Relaxed structures: Mg2SiO4

In Mg2SiO4, every O atom was replaced by S or Se. Each began in the structure of Mg2SiO4, and the atoms and the lattice relaxed within its symmetry.

Mg2SiS4 (Fd-3m), relaxed in PBEsol (VASP):
{"group": "Fd-3m", "origin": 2, "cell": {"a": 10.127}, "sites": [["Mg", "16c", 0, 0, 0], ["S", "32e", 0.0019, 0.0019, 0.7481], ["Si", "8b", 0.125, 0.125, 0.625]]}
